Relaxed structures: CrB

The outermost plane of Cr on both faces of a (001) film of CrB was replaced by V, Fe or W. The film has 10 atoms in its cell. They relaxed, at the in-plane lattice that an earlier step gave it.

A (001) film of CrB, about 7 Å thick, relaxed in PBE (GPAW) (doubtful):
10
Lattice="4.1813 -0.0009 0 -1.0221 2.74 0 0 0 18.8279" pbc="T T F"
B -0.076 1.532 6.493
Cr 2.118 2.351 6.61
Cr 1.085 0.405 7.926
B 3.194 1.192 7.952
B -0.039 1.546 9.414
Cr 2.087 2.339 9.414
Cr 1.085 0.405 10.902
B 3.194 1.192 10.876
Cr 2.118 2.351 12.218
B -0.076 1.532 12.334

A (001) film of CrB, about 7 Å thick, with V for the outermost Cr, relaxed in PBE (GPAW):
10
Lattice="4.1813 -0.0009 0 -1.0221 2.74 0 0 0 18.8285" pbc="T T F"
B -0.054 1.541 6.513
V 2.114 2.349 6.508
B 3.192 1.191 7.948
Cr 1.074 0.401 7.952
B -0.047 1.543 9.414
Cr 2.084 2.338 9.414
Cr 1.074 0.401 10.877
B 3.192 1.191 10.881
B -0.054 1.541 12.316
V 2.114 2.349 12.32

A (001) film of CrB, about 7 Å thick, with Fe for the outermost Cr, spin-polarized, relaxed in PBE (GPAW):
10
Lattice="4.1813 -0.0009 0 -1.0221 2.74 0 0 0 18.8285" pbc="T T F"
B -0.023 1.552 6.516
Fe 2.13 2.355 6.601
B 3.167 1.181 7.925
Cr 1.054 0.393 7.956
B -0.055 1.54 9.414
Cr 2.09 2.34 9.414
Cr 1.054 0.393 10.873
B 3.167 1.181 10.904
Fe 2.13 2.355 12.227
B -0.023 1.552 12.312

A (001) film of CrB, about 7 Å thick, with W for the outermost Cr, relaxed in PBE (GPAW) (doubtful):
10
Lattice="4.1813 -0.0009 0 -1.0221 2.74 0 0 0 18.8285" pbc="T T F"
W 2.09 2.34 6.421
B 0.007 1.563 6.48
B 3.194 1.191 7.933
Cr 1.064 0.397 8.005
B -0.082 1.53 9.414
Cr 2.062 2.33 9.414
Cr 1.064 0.397 10.823
B 3.194 1.191 10.896
B 0.007 1.563 12.348
W 2.09 2.34 12.408
